Relaxed structures: ZrTiN2

In ZrTiN2, every Ti atom was replaced by Cr, Nb or Hf. Each began in the structure of ZrTiN2, and the atoms and the lattice relaxed within its symmetry.

ZrCrN2 (P4/mmm), held on the lattice of ZrTiN2, spin-polarized, relaxed in PBEsol (VASP):
{"group": "P4/mmm", "cell": {"a": 3.118, "c": 4.405}, "sites": [["Cr", "1c", 0.5, 0.5, 0], ["N", "1a", 0, 0, 0], ["N", "1d", 0.5, 0.5, 0.5], ["Zr", "1b", 0, 0, 0.5]]}
